Crystal record: ScPdGa (P-62m)

The starting structure is a calculated one from the Alexandria database (agm002238882).

How was it computed?
We optimised the atoms and lattice with plane-wave r2SCAN in VASP, keeping the symmetry. We then ran TASK (VASP) on the result. For comparison we relaxed it with PBEsol (VASP) and the machine-learned potential PET-OMat-S.

Computing times, on virtual CPUs of a shared AMD EPYC server
Method | k-points | One run
r2SCAN (VASP) | 5×5×10 | not given
r2SCAN (GPAW) | 5×5×10 | 3.5 min on 8 CPUs
PBEsol (VASP) | 5×5×10 | not given
TASK (VASP) | 5×5×10 | not given
PET-OMat-S | n/a | under 1 s on 1 CPU
PBEsol+DMFT (w2dynamics) | 10×6×6 | not given
One run is the wall time to compute the 9-atom cell from scratch, at fixed geometry with those k-points, plus any analysis of its bands, orbitals and charges, which differs between methods. DMFT's k-points and times are for primitive cells, which can have fewer atoms, and one run covers its bands and all the iterations of its loop.

TASK is a meta-GGA for band gaps, whose exchange depends strongly on the kinetic energy density, with LDA correlation. The density of states is a broadened average over interpolated bands, and can be 20% or more from the value at the Fermi level itself.

Where are the atoms?
data_ScPdGa
_symmetry_space_group_name_H-M 'P-62m'
_symmetry_Int_Tables_number 189
_cell_length_a 7.305
_cell_length_b 7.305
_cell_length_c 3.351
_cell_angle_alpha 90
_cell_angle_beta 90
_cell_angle_gamma 120
loop_
_atom_site_label
_atom_site_fract_x
_atom_site_fract_y
_atom_site_fract_z
Sc1 0 0.3958 0
Ga1 0 0.7261 0.5
Pd1 0 0 0
Pd2 0.3333 0.6667 0.5

What does the calculation predict?
Formation energy (eV/atom): r2SCAN gives −0.907, PBEsol gives −0.886, PET-OMat-S gives −0.870
Volume per atom (Å³): r2SCAN gives 17.21, PBEsol gives 16.80, PET-OMat-S gives 17.59
Bulk modulus (GPa): PBEsol gives 121, PET-OMat-S gives 104
Density of states at E_F (states/eV per atom): r2SCAN gives 0.62, PBEsol gives 0.68, TASK gives 0.55

It has no band gap in r2SCAN. Dynamical mean-field theory (PBEsol+DMFT in w2dynamics; U = 5.1 eV and J = 0.7 eV on Pd d) describes the paramagnet at 600 K. Such results depend on U and J. The paramagnet is a Fermi liquid. It has a mass enhancement of 1.0 and no large unscreened d moment.

What has been measured?
A sample of this composition has been made, with a cell that fits Pnma (quoted by Heletta et al., 2019).

What is known of its stability?
At 0 K, PET-OMat-S finds no imaginary vibration in a supercell of 36 atoms.